Relaxed structures: MgZrCu4

In MgZrCu4, every Zr atom was replaced by Ti, Nb or Ta. Each began in the structure of MgZrCu4, and the atoms and the lattice relaxed within its symmetry.

MgZrCu4 (F-43m), relaxed in r2SCAN+SOC:
{"group": "F-43m", "cell": {"a": 7.005}, "sites": [["Cu", "16e", 0.1254, 0.1254, 0.6254], ["Mg", "4a", 0, 0, 0], ["Zr", "4c", 0.25, 0.25, 0.25]]}

MgNbCu4 (F-43m), relaxed in r2SCAN+SOC:
{"group": "F-43m", "cell": {"a": 6.895}, "sites": [["Cu", "16e", 0.1249, 0.1249, 0.6249], ["Mg", "4a", 0, 0, 0], ["Nb", "4c", 0.25, 0.25, 0.25]]}

MgTaCu4 (F-43m), relaxed in r2SCAN+SOC:
{"group": "F-43m", "cell": {"a": 6.876}, "sites": [["Cu", "16e", 0.1249, 0.1249, 0.6249], ["Mg", "4a", 0, 0, 0], ["Ta", "4c", 0.25, 0.25, 0.25]]}

MgNbCu4 (F-43m), held on the lattice of MgZrCu4, relaxed in r2SCAN:
{"group": "F-43m", "cell": {"a": 7.005}, "sites": [["Cu", "16e", 0.1248, 0.1248, 0.6248], ["Mg", "4a", 0, 0, 0], ["Nb", "4c", 0.25, 0.25, 0.25]]}

MgNbCu4 (F-43m), held on the lattice of MgZrCu4, relaxed in PBEsol:
{"group": "F-43m", "cell": {"a": 6.967}, "sites": [["Cu", "16e", 0.1248, 0.1248, 0.6248], ["Mg", "4a", 0, 0, 0], ["Nb", "4c", 0.25, 0.25, 0.25]]}

MgNbCu4 (F-43m), held on the lattice of MgZrCu4, relaxed in r2SCAN+SOC:
{"group": "F-43m", "cell": {"a": 7.005}, "sites": [["Cu", "16e", 0.1248, 0.1248, 0.6248], ["Mg", "4a", 0, 0, 0], ["Nb", "4c", 0.25, 0.25, 0.25]]}
